Relaxed structures: InGaP2

Films of InGaP2 with (11-20) faces were cut to different thicknesses. Each has the bulk's composition, and bare surfaces. The in-plane lattice was held at the bulk's, and all atoms relaxed.

The (11-20) surface of InGaP2 (P3m1), 4.0 Å film, relaxed in PBEsol (VASP):
8
Lattice="6.592 0 0 0 6.9044 0 0 0 14.9937" pbc="T T F"
P 5.455 5.832 6.183
P 2.369 1.079 6.435
Ga 3.369 6.024 7.141
In 0.013 0.873 7.222
In 0.013 4.325 7.772
Ga 3.369 2.572 7.853
P 2.369 4.531 8.559
P 5.455 2.38 8.811

The (11-20) surface of InGaP2 (P3m1), 6.0 Å film, relaxed in PBEsol (VASP):
12
Lattice="6.592 0 0 0 6.9044 0 0 0 16.9874" pbc="T T F"
P 5.517 5.58 6.22
P 2.481 1.273 6.392
In 0.054 0.822 6.772
Ga 3.394 6.114 6.93
Ga 3.085 2.249 8.494
P 5.491 2.3 8.494
P 2.381 4.609 8.494
In 6.361 4.692 8.494
Ga 3.394 6.114 10.057
In 0.054 0.822 10.216
P 2.481 1.273 10.596
P 5.517 5.58 10.767

The (11-20) surface of InGaP2 (P3m1), 8.0 Å film, relaxed in PBEsol (VASP):
16
Lattice="6.592 0 0 0 6.9044 0 0 0 18.9811" pbc="T T F"
P 5.523 5.632 6.155
P 2.486 1.232 6.462
In 0.071 0.802 6.901
Ga 3.445 6.104 7.024
In 6.431 4.646 8.316
Ga 3.128 2.291 8.469
P 5.513 2.307 8.537
P 2.408 4.603 8.505
P 5.513 5.759 10.444
P 2.408 1.151 10.476
Ga 3.128 5.743 10.512
In 6.431 1.194 10.665
Ga 3.445 2.652 11.958
In 0.071 4.254 12.081
P 2.486 4.684 12.519
P 5.523 2.18 12.826
